Relaxed structures: HfTi3Cu2

In HfTi3Cu2, every Cu atom was replaced by Zn or Pd. Each began in the structure of HfTi3Cu2, and the atoms and the lattice relaxed within its symmetry.

HfTi3Cu2 (P4mm), relaxed in LDA (VASP):
{"group": "P4mm", "cell": {"a": 2.954, "c": 10.392}, "sites": [["Cu", "1a", 0, 0, 0.6548], ["Cu", "1b", 0.5, 0.5, 0.1824], ["Hf", "1a", 0, 0, 0.0017], ["Ti", "1a", 0, 0, 0.3306], ["Ti", "1b", 0.5, 0.5, 0.5011], ["Ti", "1b", 0.5, 0.5, 0.8103]]}

HfTi3Cu2 (P4mm), relaxed in r2SCAN+SOC (our DFT code):
{"group": "P4mm", "cell": {"a": 3.005, "c": 10.639}, "sites": [["Cu", "1a", 0, 0, 0.6552], ["Cu", "1b", 0.5, 0.5, 0.1811], ["Hf", "1a", 0, 0, 0.0022], ["Ti", "1a", 0, 0, 0.3299], ["Ti", "1b", 0.5, 0.5, 0.5007], ["Ti", "1b", 0.5, 0.5, 0.8117]]}

HfTi3Zn2 (P4mm), relaxed in PBEsol (our DFT code):
{"group": "P4mm", "cell": {"a": 3.052, "c": 10.644}, "sites": [["Hf", "1a", 0, 0, 0.9989], ["Ti", "1a", 0, 0, 0.3339], ["Ti", "1b", 0.5, 0.5, 0.4995], ["Ti", "1b", 0.5, 0.5, 0.8138], ["Zn", "1a", 0, 0, 0.6553], ["Zn", "1b", 0.5, 0.5, 0.1793]]}

HfTi3Zn2 (P4mm), relaxed in LDA (VASP):
{"group": "P4mm", "cell": {"a": 3.014, "c": 10.557}, "sites": [["Hf", "1a", 0, 0, 0.9988], ["Ti", "1a", 0, 0, 0.3343], ["Ti", "1b", 0.5, 0.5, 0.4997], ["Ti", "1b", 0.5, 0.5, 0.8134], ["Zn", "1a", 0, 0, 0.6551], ["Zn", "1b", 0.5, 0.5, 0.1795]]}

HfTi3Zn2 (P4mm), relaxed in r2SCAN+SOC (our DFT code):
{"group": "P4mm", "cell": {"a": 3.097, "c": 10.586}, "sites": [["Hf", "1a", 0, 0, 0.9994], ["Ti", "1a", 0, 0, 0.3331], ["Ti", "1b", 0.5, 0.5, 0.4993], ["Ti", "1b", 0.5, 0.5, 0.8143], ["Zn", "1a", 0, 0, 0.6552], ["Zn", "1b", 0.5, 0.5, 0.1796]]}

HfTi3Pd2 (P4mm), relaxed in LDA (VASP):
{"group": "P4mm", "cell": {"a": 3.1, "c": 9.918}, "sites": [["Hf", "1a", 0, 0, 0.9994], ["Pd", "1a", 0, 0, 0.6557], ["Pd", "1b", 0.5, 0.5, 0.1793], ["Ti", "1a", 0, 0, 0.334], ["Ti", "1b", 0.5, 0.5, 0.4987], ["Ti", "1b", 0.5, 0.5, 0.8136]]}

HfTi3Pd2 (P4mm), relaxed in r2SCAN+SOC (our DFT code):
{"group": "P4mm", "cell": {"a": 3.141, "c": 10.192}, "sites": [["Hf", "1a", 0, 0, 0.9997], ["Pd", "1a", 0, 0, 0.6558], ["Pd", "1b", 0.5, 0.5, 0.1786], ["Ti", "1a", 0, 0, 0.3335], ["Ti", "1b", 0.5, 0.5, 0.4992], ["Ti", "1b", 0.5, 0.5, 0.8141]]}

HfTi3Zn2 (P4mm), held on the lattice of HfTi3Cu2, relaxed in r2SCAN (our DFT code):
{"group": "P4mm", "cell": {"a": 3.005, "c": 10.645}, "sites": [["Hf", "1a", 0, 0, 0.9999], ["Ti", "1a", 0, 0, 0.333], ["Ti", "1b", 0.5, 0.5, 0.4999], ["Ti", "1b", 0.5, 0.5, 0.8133], ["Zn", "1a", 0, 0, 0.6556], ["Zn", "1b", 0.5, 0.5, 0.1791]]}

HfTi3Zn2 (P4mm), held on the lattice of HfTi3Cu2, relaxed in PBEsol (our DFT code):
{"group": "P4mm", "cell": {"a": 2.986, "c": 10.524}, "sites": [["Hf", "1a", 0, 0, 0.9995], ["Ti", "1a", 0, 0, 0.3337], ["Ti", "1b", 0.5, 0.5, 0.4999], ["Ti", "1b", 0.5, 0.5, 0.8131], ["Zn", "1a", 0, 0, 0.6553], ["Zn", "1b", 0.5, 0.5, 0.1793]]}

HfTi3Zn2 (P4mm), held on the lattice of HfTi3Cu2, relaxed in LDA (VASP):
{"group": "P4mm", "cell": {"a": 2.954, "c": 10.392}, "sites": [["Hf", "1a", 0, 0, 0.9992], ["Ti", "1a", 0, 0, 0.3342], ["Ti", "1b", 0.5, 0.5, 0.5001], ["Ti", "1b", 0.5, 0.5, 0.8125], ["Zn", "1a", 0, 0, 0.655], ["Zn", "1b", 0.5, 0.5, 0.1798]]}

HfTi3Zn2 (P4mm), held on the lattice of HfTi3Cu2, relaxed in r2SCAN+SOC (our DFT code):
{"group": "P4mm", "cell": {"a": 3.005, "c": 10.639}, "sites": [["Hf", "1a", 0, 0, 0.9999], ["Ti", "1a", 0, 0, 0.3329], ["Ti", "1b", 0.5, 0.5, 0.4998], ["Ti", "1b", 0.5, 0.5, 0.8138], ["Zn", "1a", 0, 0, 0.6557], ["Zn", "1b", 0.5, 0.5, 0.1787]]}
